Pb2SnC2 (Imm2)

This crystal was derived from Ge2SnC2 (Imm2; itself made from Ge by substitution) by replacing Ge by Pb.

r2SCAN+rVV10: meta-GGA DFT (VASP), gave the structure

Computing times, on virtual CPUs of a shared AMD EPYC server
Method | k-points | One run
r2SCAN+rVV10 (VASP) | 9×9×9 | 7.7 min on 16 CPUs
MS-PBEl (VASP) | 9×9×9 | 4.1 min on 12 CPUs
One run is the wall time to compute the 10-atom cell from scratch, at fixed geometry with those k-points, plus any analysis of its bands, orbitals and charges, which differs between methods.

An atom moved by 1.5 Å as the cell relaxed, so its bonds may not be those that it was built with. The cell's proportions changed by 22% as it relaxed. A machine-learned potential finds that this structure, once disturbed, distorts and gains at least 271 meV per atom. The formation energy's elemental references include diamond-cubic C. The density of states is a broadened average over interpolated bands, and can be 20% or more from the value at the Fermi level itself.

The crystal is orthorhombic (Imm2). Its primitive cell in extended XYZ format, in Å:
10
Lattice="0 -3.5553 0 -3.0536 0 0 1.5268 -1.7777 -19.535" pbc="T T T"
C -1.527 -1.778 -18.989
C 0 -3.555 -8.775
C -1.527 -1.778 -11.999
C 0 -1.778 -12.719
Pb -1.527 -3.555 -1.191
Pb -1.527 -1.778 -4.113
Pb 0 -1.778 -7.303
Pb -1.527 -3.555 -10.394
Sn 0 -3.555 -14.24
Sn -1.527 -3.555 -17.718

Formation energy (eV/atom): r2SCAN+rVV10 gives 1.142
Volume per atom (Å³): r2SCAN+rVV10 gives 21.21
Density of states at E_F (states/eV per atom): r2SCAN+rVV10 gives 0.36

It has no band gap in r2SCAN+rVV10, and the states at the Fermi level are mainly C p and Pb p.

In r2SCAN+rVV10 it is unstable against its elements.